Crystal record: Ca3CuAg2 (P4/mmm)

Ca3CuAg2 was derived from Ca3PdAg2 (P4/mmm) by replacing Pd by Cu.

Method
r2SCAN: meta-GGA DFT (our DFT code), gave the structure
HSE06: hybrid DFT (our DFT code), relaxed for itself

Computing times, on virtual CPUs of a shared AMD EPYC server
Method | k-points | One run
r2SCAN (our DFT code) | 10×10×3 | 40 s on 1 CPU
HSE06 (our DFT code) | 8×8×3 | 41 s on 4 CPUs
One run is the wall time to compute the 6-atom cell from scratch, at fixed geometry with those k-points, plus any analysis of its bands, orbitals and charges, which differs between methods.

The plasma energy is the unscreened one, from the bands' slopes on the Fermi surface, which was sampled on a fine grid of its own, and not on the k-mesh. It is not the plasmon's energy, which is shifted by transitions between bands. Among metals that have been measured, Drude fits to optical data mostly come within 10% of such values for simple and noble metals. They are up to about 40% lower for transition metals and their compounds, and lower still for strongly correlated ones. The mean over directions is a root mean square. The resistivity is only the part that phonons cause in a perfect, ordered crystal, by the Boltzmann equation with harmonic phonons and no thermal expansion. In tests, half of 74 compounds measured 1.1 to 2 times r2SCAN's value, or 1.2 to 2.1 times PBEsol's, in part from their defects. A quarter measured more, carbides often several times as much, and a few about a third less than was computed. The mean over directions is the inverse of the mean conductivity, and is near a polycrystal's value. HSE06 tends to make a metal's bands too wide and its moments too large, so a GGA is often nearer to measurement.

Structure
The crystal is tetragonal (P4/mmm). Its primitive cell in JSON:
{"lattice_angstrom": [[3.6236, 0.0, 0.0], [0.0, 3.6236, 0.0], [0.0, 0.0, 10.9625]], "species": ["Ca", "Ca", "Ca", "Cu", "Ag", "Ag"], "fractional": [[0.0, 0.0, 0.0], [0.0, 0.0, 0.3423], [0.0, 0.0, 0.6577], [0.5, 0.5, 0.5], [0.5, 0.5, 0.1709], [0.5, 0.5, 0.8291]]}

Stability
At 0 K, r2SCAN finds no imaginary vibration in a supercell of 192 atoms.

Properties
Property | r2SCAN | HSE06
Formation energy (eV/atom) | −0.178 | −0.177
Volume per atom (Å³) | 23.99 | 25.51
Resistivity from phonons at 300 K (mean over directions), in μΩ cm | 12.9 | n/a
Drude plasma energy (mean over directions), in eV | 6.23 | n/a

It has no band gap in r2SCAN. It has none in HSE06 either. Local-orbital BLYP in the program SIESTA disagrees on the formation energy, giving −0.369 eV/atom.